Relaxed structures: Ti2Pt2Pd

Films of Ti2Pt2Pd with (100) faces were cut to different thicknesses. Each has the bulk's composition, and bare surfaces. Indices refer to the conventional cell of the ordered crystal (P4/mbm). The in-plane lattice was held at the bulk's, and all atoms relaxed.

The (100) surface of Ti2Pt2Pd (P4/mbm), 3.6 Å film, relaxed in r2SCAN:
5
Lattice="7.351 0 0 0 2.9569 0 0 0 15.4439" pbc="T T F"
Pt 0 1.478 6.117
Ti 1.46 0 7.722
Ti 5.891 0 7.722
Pd 3.676 1.478 7.722
Pt 0 1.478 9.327

The (100) surface of Ti2Pt2Pd (P4/mbm), 3.6 Å film, relaxed in PBEsol:
5
Lattice="7.315 0 0 0 2.924 0 0 0 15.4439" pbc="T T F"
Pt 0.002 1.462 6.119
Ti 1.448 0 7.723
Ti 5.867 0 7.721
Pd 3.658 1.462 7.722
Pt 7.313 1.462 9.325

The (100) surface of Ti2Pt2Pd (P4/mbm), 7.3 Å film, relaxed in r2SCAN:
10
Lattice="7.351 0 0 0 2.9569 0 0 0 19.0882" pbc="T T F"
Pt 0.777 1.478 6.585
Ti 5.854 0 6.833
Pd 3.831 1.478 7.67
Ti 1.424 0 8.615
Pt 6.491 1.478 8.839
Pt 2.816 1.478 10.249
Ti 5.099 0 10.473
Pd 0.156 1.478 11.418
Ti 2.179 0 12.255
Pt 4.452 1.478 12.504

The (100) surface of Ti2Pt2Pd (P4/mbm), 7.3 Å film, relaxed in PBEsol:
10
Lattice="7.315 0 0 0 2.924 0 0 0 19.0882" pbc="T T F"
Pt 0.769 1.462 6.58
Ti 5.814 0 6.815
Pd 3.808 1.462 7.724
Ti 1.425 0 8.619
Pt 6.47 1.462 8.813
Pt 2.813 1.462 10.275
Ti 5.083 0 10.469
Pd 0.151 1.462 11.365
Ti 2.156 0 12.273
Pt 4.427 1.462 12.508

The (100) surface of Ti2Pt2Pd (P4/mbm), 10.9 Å film, relaxed in r2SCAN:
15
Lattice="7.351 0 0 0 2.9569 0 0 0 22.7324" pbc="T T F"
Pt 0.883 1.478 6.445
Ti 6.035 0 6.798
Pd 3.956 1.478 7.844
Ti 1.634 0 8.494
Pt 6.664 1.478 8.757
Ti 4.948 0 10.114
Pt 2.682 1.478 10.378
Pd 0 1.478 11.366
Pt 4.669 1.478 12.355
Ti 2.403 0 12.618
Pt 0.687 1.478 13.976
Ti 5.717 0 14.239
Pd 3.395 1.478 14.888
Ti 1.316 0 15.934
Pt 6.468 1.478 16.287

The (100) surface of Ti2Pt2Pd (P4/mbm), 10.9 Å film, relaxed in PBEsol:
15
Lattice="7.315 0 0 0 2.924 0 0 0 22.7324" pbc="T T F"
Pt 0.903 1.462 6.42
Ti 6.035 0 6.806
Pd 4.002 1.462 7.884
Ti 1.704 0 8.444
Pt 6.707 1.462 8.759
Ti 4.971 0 10.132
Pt 2.679 1.462 10.373
Pd 0 1.462 11.366
Pt 4.636 1.462 12.36
Ti 2.344 0 12.6
Pt 0.608 1.462 13.973
Ti 5.611 0 14.289
Pd 3.314 1.462 14.848
Ti 1.28 0 15.927
Pt 6.412 1.462 16.312

The (100) surface of Ti2Pt2Pd (P4/mbm), 14.6 Å film, relaxed in r2SCAN:
20
Lattice="7.351 0 0 0 2.9569 0 0 0 26.3767" pbc="T T F"
Pt 0.821 1.478 6.066
Ti 6.292 0 7.112
Pd 4.111 1.478 7.851
Ti 1.796 0 8.005
Pt 6.902 1.478 9.103
Ti 4.67 0 9.977
Pt 2.267 1.478 10.174
Pd 7.139 1.478 11.75
Pt 4.341 1.478 12.077
Ti 2.091 0 12.583
Ti 5.766 0 13.794
Pt 0.665 1.478 14.3
Pd 3.463 1.478 14.627
Pt 5.943 1.478 16.202
Ti 0.994 0 16.4
Pt 3.227 1.478 17.274
Ti 5.472 0 18.372
Pd 0.436 1.478 18.526
Ti 2.617 0 19.264
Pt 4.497 1.478 20.31

The (100) surface of Ti2Pt2Pd (P4/mbm), 14.6 Å film, relaxed in PBEsol:
20
Lattice="7.315 0 0 0 2.924 0 0 0 26.3767" pbc="T T F"
Pt 0.836 1.462 6.066
Ti 6.265 0 7.107
Pd 4.114 1.462 7.898
Ti 1.815 0 7.998
Pt 6.931 1.462 9.097
Ti 4.717 0 10.019
Pt 2.251 1.462 10.187
Pd 7.019 1.462 11.733
Pt 4.264 1.462 12.113
Ti 2.02 0 12.548
Ti 5.678 0 13.829
Pt 0.607 1.462 14.264
Pd 3.362 1.462 14.643
Pt 5.909 1.462 16.189
Ti 1.059 0 16.358
Pt 3.273 1.462 17.28
Ti 5.473 0 18.379
Pd 0.457 1.462 18.478
Ti 2.608 0 19.27
Pt 4.493 1.462 20.311
